Relaxed structures: UB2C

Films of UB2C with (001) faces were cut to different thicknesses. Each has the bulk's composition, and bare surfaces. Indices refer to the conventional cell of the ordered crystal (Pmma). The in-plane lattice was held at the bulk's, and all atoms relaxed.

UB2C (Pmma), relaxed in r2SCAN:
{"group": "Pmma", "cell": {"a": 5.992, "b": 3.496, "c": 4.09}, "sites": [["B", "4j", 0.0985, 0.5, 0.8412], ["C", "2d", 0, 0.5, 0.5], ["U", "2e", 0.25, 0, 0.3034]]}

UB2C (Pmma), relaxed in r2SCAN+D4:
{"group": "Pmma", "cell": {"a": 5.978, "b": 3.483, "c": 4.08}, "sites": [["B", "4j", 0.0987, 0.5, 0.8415], ["C", "2d", 0, 0.5, 0.5], ["U", "2e", 0.25, 0, 0.3032]]}

The (001) surface of UB2C (Pmma), 4.1 Å film, relaxed in r2SCAN:
8
Lattice="5.9922 0 0 0 3.4956 0 0 0 15.7812" pbc="T T F"
B 0.688 1.748 6.592
B 2.308 1.748 6.592
U 4.494 0 7.069
C 0 1.748 7.891
C 2.996 1.748 7.891
U 1.498 0 8.712
B 3.684 1.748 9.189
B 5.304 1.748 9.189

The (001) surface of UB2C (Pmma), 4.1 Å film, relaxed in PBEsol:
8
Lattice="5.9819 0 0 0 3.4388 0 0 0 15.7812" pbc="T T F"
B 0.683 1.719 6.586
B 2.307 1.719 6.586
U 4.486 0 7.093
C 0 1.719 7.891
C 2.991 1.719 7.891
U 1.495 0 8.689
B 3.674 1.719 9.196
B 5.298 1.719 9.196

The (001) surface of UB2C (Pmma), 4.1 Å film, relaxed in r2SCAN+D4:
8
Lattice="5.9778 0 0 0 3.4829 0 0 0 15.7812" pbc="T T F"
B 0.685 1.741 6.589
B 2.304 1.741 6.589
U 4.483 0 7.061
C 0 1.741 7.891
C 2.989 1.741 7.891
U 1.494 0 8.72
B 3.674 1.741 9.192
B 5.293 1.741 9.192

The (001) surface of UB2C (Pmma), 8.1 Å film, relaxed in r2SCAN:
16
Lattice="5.9922 0 0 0 3.4956 0 0 0 19.8487" pbc="T T F"
B 0.677 1.748 6.575
B 2.319 1.748 6.575
U 4.494 0 6.972
C 3.035 1.748 7.863
C 5.953 1.748 7.863
U 1.498 0 8.702
B 3.584 1.748 9.279
B 5.404 1.748 9.279
B 0.588 1.748 10.57
B 2.408 1.748 10.57
U 4.494 0 11.147
C 0.039 1.748 11.986
C 2.957 1.748 11.986
U 1.498 0 12.876
B 3.673 1.748 13.273
B 5.315 1.748 13.273

The (001) surface of UB2C (Pmma), 8.1 Å film, relaxed in PBEsol:
16
Lattice="5.9819 0 0 0 3.4388 0 0 0 19.8487" pbc="T T F"
B 0.686 1.719 6.582
B 2.305 1.719 6.582
U 4.486 0 7.155
C 3.019 1.719 7.868
C 5.954 1.719 7.868
U 1.495 0 8.731
B 3.583 1.719 9.28
B 5.39 1.719 9.28
B 0.592 1.719 10.569
B 2.399 1.719 10.569
U 4.486 0 11.117
C 0.028 1.719 11.981
C 2.963 1.719 11.981
U 1.495 0 12.693
B 3.677 1.719 13.267
B 5.296 1.719 13.267

The (001) surface of UB2C (Pmma), 8.1 Å film, relaxed in r2SCAN+D4:
16
Lattice="5.9778 0 0 0 3.4829 0 0 0 19.8487" pbc="T T F"
B 0.674 1.741 6.576
B 2.315 1.741 6.576
U 4.483 0 6.973
C 3.027 1.741 7.865
C 5.939 1.741 7.865
U 1.494 0 8.706
B 3.576 1.741 9.28
B 5.391 1.741 9.28
B 0.587 1.741 10.568
B 2.402 1.741 10.568
U 4.483 0 11.143
C 0.039 1.741 11.983
C 2.95 1.741 11.983
U 1.494 0 12.876
B 3.663 1.741 13.273
B 5.304 1.741 13.273

The (001) surface of UB2C (Pmma), 12.2 Å film, relaxed in r2SCAN:
24
Lattice="5.9922 0 0 0 3.4956 0 0 0 23.9161" pbc="T T F"
B 0.68 1.748 6.57
B 2.316 1.748 6.57
U 4.494 0 6.975
C 3.041 1.748 7.852
C 5.947 1.748 7.852
U 1.498 0 8.685
B 3.586 1.748 9.27
B 5.402 1.748 9.27
B 0.588 1.748 10.563
B 2.408 1.748 10.563
U 4.494 0 11.147
C 0 1.748 11.958
C 2.996 1.748 11.958
U 1.498 0 12.769
B 3.584 1.748 13.354
B 5.404 1.748 13.354
B 0.59 1.748 14.646
B 2.406 1.748 14.646
U 4.494 0 15.232
C 0.045 1.748 16.064
C 2.951 1.748 16.064
U 1.498 0 16.941
B 3.676 1.748 17.346
B 5.313 1.748 17.346

The (001) surface of UB2C (Pmma), 12.2 Å film, relaxed in PBEsol:
24
Lattice="5.9819 0 0 0 3.4388 0 0 0 23.9161" pbc="T T F"
B 0.684 1.719 6.589
B 2.306 1.719 6.589
U 4.486 0 7.122
C 3.026 1.719 7.873
C 5.946 1.719 7.873
U 1.495 0 8.708
B 3.587 1.719 9.285
B 5.386 1.719 9.285
B 0.592 1.719 10.568
B 2.399 1.719 10.568
U 4.486 0 11.163
C 0 1.719 11.958
C 2.991 1.719 11.958
U 1.495 0 12.753
B 3.583 1.719 13.348
B 5.39 1.719 13.348
B 0.596 1.719 14.632
B 2.395 1.719 14.632
U 4.486 0 15.208
C 0.036 1.719 16.043
C 2.955 1.719 16.043
U 1.495 0 16.795
B 3.675 1.719 17.327
B 5.297 1.719 17.327

The (001) surface of UB2C (Pmma), 12.2 Å film, relaxed in r2SCAN+D4:
24
Lattice="5.9778 0 0 0 3.4829 0 0 0 23.9161" pbc="T T F"
B 0.676 1.741 6.575
B 2.313 1.741 6.575
U 4.483 0 6.978
C 3.033 1.741 7.86
C 5.933 1.741 7.86
U 1.494 0 8.694
B 3.578 1.741 9.276
B 5.389 1.741 9.276
B 0.588 1.741 10.565
B 2.401 1.741 10.565
U 4.483 0 11.149
C 0 1.741 11.958
C 2.989 1.741 11.958
U 1.494 0 12.767
B 3.577 1.741 13.351
B 5.39 1.741 13.351
B 0.589 1.741 14.64
B 2.4 1.741 14.64
U 4.483 0 15.222
C 0.045 1.741 16.056
C 2.944 1.741 16.056
U 1.494 0 16.938
B 3.665 1.741 17.341
B 5.302 1.741 17.341
